Relaxed structures: GeSeS

In GeSeS, a fraction x of the Ge atoms was replaced by Sn. Every composition used one cell of 12 atoms with 4 of these sites, and the atoms and the lattice relaxed.

GeSeS (Pc), relaxed in r2SCAN+D3(BJ) (VASP):
{"group": "Pc", "cell": {"a": 6.25, "b": 8.329, "c": 6.14, "beta": 101.87}, "sites": [["Ge", "2a", 0.1234, 0.1182, 0.623], ["Ge", "2a", 0.8701, 0.3915, 0.3715], ["S", "2a", 0.7354, 0.3907, 0.0054], ["S", "2a", 0.7653, 0.1547, 0.4861], ["Se", "2a", 0.2514, 0.3654, 0.504], ["Se", "2a", 0.2544, 0.1253, 0.01]]}

GeSeS (Pc), relaxed in rev-vdW-DF2 (VASP):
{"group": "Pc", "cell": {"a": 6.234, "b": 8.263, "c": 6.184, "beta": 102.2}, "sites": [["Ge", "2a", 0.1265, 0.1172, 0.6295], ["Ge", "2a", 0.8673, 0.391, 0.3659], ["S", "2a", 0.73, 0.3863, 0.9976], ["S", "2a", 0.7625, 0.1515, 0.4863], ["Se", "2a", 0.2556, 0.3674, 0.5018], ["Se", "2a", 0.258, 0.133, 0.0189]]}

SnGe3Se4S4 (P1), relaxed in rev-vdW-DF2 (VASP):
12
Lattice="0.0098 6.2442 -0.1358 -0.0587 1.2404 6.0753 8.4851 0.0137 -0.0801" pbc="T T T"
Sn 7.35 5.597 0.572
Ge 5.296 2.498 0.715
Se 5.103 6.517 1.378
Se 1.127 0.347 1.511
Se 7.416 3.22 1.492
Se 3.261 3.54 1.479
S 3.038 7.113 4.267
S 7.712 1.058 4.401
S 1.152 4.009 4.386
S 4.978 4.147 4.565
Ge 1.188 1.898 5.214
Ge 2.994 5.045 5.177

SnGeSe2S2 (P1), relaxed in rev-vdW-DF2 (VASP):
12
Lattice="-0.0245 6.3336 -0.1307 -0.0061 1.2653 6.0905 8.5304 -0.032 -0.0008" pbc="T T T"
Sn 7.356 5.576 0.643
Ge 5.37 2.467 0.796
Se 5.104 6.545 1.401
Se 1.106 0.341 1.461
Se 7.46 3.222 1.633
Se 3.352 3.483 1.661
S 3.063 1.074 4.348
S 1.021 4.067 4.391
S 7.79 0.943 4.472
S 5.206 4.202 4.669
Ge 1.167 1.96 5.177
Sn 3.03 5.187 5.232

Sn3GeSe4S4 (P1), relaxed in rev-vdW-DF2 (VASP):
12
Lattice="0.0431 6.4355 -0.1291 -0.0423 1.2931 6.1277 8.626 0.0568 -0.0678" pbc="T T T"
Sn 5.422 2.503 0.744
Sn 7.526 5.746 0.665
Se 3.215 3.674 1.409
Se 7.738 3.328 1.464
Se 5.268 6.571 1.536
Se 1.111 6.773 1.549
S 1.22 4.355 4.331
S 3.264 7.367 4.316
S 7.692 1.195 4.543
S 5.015 4.268 4.473
Ge 3.109 5.275 5.15
Sn 1.223 2.094 5.276

SnSeS (Pc), relaxed in r2SCAN+D3(BJ) (VASP):
{"group": "Pc", "cell": {"a": 6.289, "b": 8.833, "c": 6.471, "beta": 100.45}, "sites": [["S", "2a", 0.7239, 0.3813, 0.9778], ["S", "2a", 0.7534, 0.1496, 0.487], ["Se", "2a", 0.2626, 0.3683, 0.506], ["Se", "2a", 0.2655, 0.1343, 0.0357], ["Sn", "2a", 0.1337, 0.1194, 0.6433], ["Sn", "2a", 0.8609, 0.3876, 0.3503]]}

SnSeS (Pc), relaxed in rev-vdW-DF2 (VASP):
{"group": "Pc", "cell": {"a": 6.348, "b": 8.538, "c": 6.561, "beta": 102.61}, "sites": [["S", "2a", 0.714, 0.374, 0.9627], ["S", "2a", 0.7542, 0.1412, 0.4842], ["Se", "2a", 0.2651, 0.3725, 0.5051], ["Se", "2a", 0.2704, 0.1492, 0.0523], ["Sn", "2a", 0.1391, 0.1172, 0.657], ["Sn", "2a", 0.8573, 0.3862, 0.3387]]}
